Computed properties of TaWMo2P4 (P3m1)

TaWMo2P4 was built from TaWMo2N4 (P3m1; itself made from WN by substitution) by replacing N by P.

The geometry is from PBEsol (VASP, 520 eV cutoff) under symmetry constraints. Values from the machine-learned potential PET-MAD-S 1.6 follow a separate relaxation.

Computing times, on virtual CPUs of a shared server
Method | k-points | One run
PBEsol (VASP) | 12×12×3 | 3.6 min on 1 CPU
r2SCAN+rVV10 (VASP) | 12×12×3 | 9.3 min on 2 CPUs
PET-MAD-S 1.6 | n/a | under 1 s on 1 CPU
One run is the wall time to compute the 8-atom cell from scratch, at fixed geometry with those k-points, plus any analysis of its bands, orbitals and charges, which differs between methods.

The cell's proportions changed by 34% as it relaxed. A machine-learned potential finds that this structure, once disturbed, distorts and gains at least 479 meV per atom. The density of states is a broadened average over interpolated bands, and can be 20% or more from the value at the Fermi level itself. The formation energy's elemental references include orthorhombic P.

data_TaWMo2P4
_symmetry_space_group_name_H-M 'P3m1'
_symmetry_Int_Tables_number 156
_cell_length_a 2.994
_cell_length_b 2.994
_cell_length_c 16.529
_cell_angle_alpha 90
_cell_angle_beta 90
_cell_angle_gamma 120
loop_
_atom_site_label
_atom_site_fract_x
_atom_site_fract_y
_atom_site_fract_z
P1 0 0 0.9814
P2 0.3333 0.6667 0.7362
P3 0 0 0.474
P4 0.3333 0.6667 0.2282
Mo1 0 0 0.835
Mo2 0 0 0.3275
Ta1 0.3333 0.6667 0.5862
W1 0.3333 0.6667 0.0815

At 0 K, PET-MAD-S 1.6 finds it unstable, with imaginary vibration at the zone centre (down to 59i cm⁻¹).

Property | Method and value
Formation energy (eV/atom) | PBEsol gives −0.023, PET-MAD-S 1.6 gives 0.004
Volume per atom (Å³) | PBEsol gives 16.04, PET-MAD-S 1.6 gives 17.10
Density of states at E_F (states/eV per atom) | PBEsol gives 0.80

It has no band gap in PBEsol.